Computed properties of BaPbTa2S6 (P4/mmm)

BaPbTa2S6 was built from BaPbTa2O6 (P4/mmm; itself made from BaTiO3 by substitution) by replacing O by S.

Method
Structure relaxed by r2SCAN in the program VASP. Also run on that structure: the hybrid HSE06 (VASP). Relaxed separately: PBEsol (VASP).

Computing times, on virtual CPUs of a shared Intel Xeon server
Method | k-points | One run
r2SCAN (VASP) | 7×7×4 | not given
r2SCAN (GPAW) | 7×7×4 | 3 min on 8 CPUs
PBEsol (VASP) | 7×7×4 | not given
r2SCAN+rVV10 (VASP) | 7×7×4 | not given
HSE06 (VASP) | 6×6×4 | not given
One run is the wall time to compute the 10-atom cell from scratch, at fixed geometry with those k-points, plus any analysis of its bands, orbitals and charges, which differs between methods. HSE06 (VASP) takes its exact exchange from every second k-point along each axis.

A machine-learned potential finds that this structure, once disturbed, distorts and gains at least 59 meV per atom. The formation energy's elemental references include the S8 molecule. HSE06 tends to make a metal's bands too wide and its moments too large, so a GGA is often nearer to measurement. The density of states is a broadened average over interpolated bands, and can be 20% or more from the value at the Fermi level itself.

Structure
The crystal is tetragonal (P4/mmm). Its primitive cell in JSON:
{"lattice_angstrom": [[4.8425, 0.0, 0.0], [0.0, 4.8425, 0.0], [0.0, 0.0, 9.6436]], "species": ["S", "S", "S", "S", "S", "S", "Ba", "Ta", "Ta", "Pb"], "fractional": [[0.0, 0.0, 0.0], [0.5, 0.0, 0.7547], [0.0, 0.5, 0.7547], [0.0, 0.0, 0.5], [0.5, 0.0, 0.2453], [0.0, 0.5, 0.2453], [0.5, 0.5, 0.5], [0.0, 0.0, 0.7508], [0.0, 0.0, 0.2492], [0.5, 0.5, 0.0]]}

Properties
Property | r2SCAN | HSE06 | PBEsol
Formation energy (eV/atom) | −1.208 | n/a | −1.065
Volume per atom (Å³) | 22.61 | n/a | 22.01
Bulk modulus (GPa) | n/a | n/a | 101
Density of states at E_F (states/eV per atom) | 0.30 | 0.21 | 0.30

It has no band gap in r2SCAN, and the states at the Fermi level are mainly Ta d. It has none in HSE06 either. With 10×10×5 k-points in place of 7×7×4, r2SCAN gives a density of states at E_F of 0.34 states/eV per atom.

Stability
At 0 K, PBEsol finds it unstable, with imaginary vibration at the zone centre (down to 74i cm⁻¹).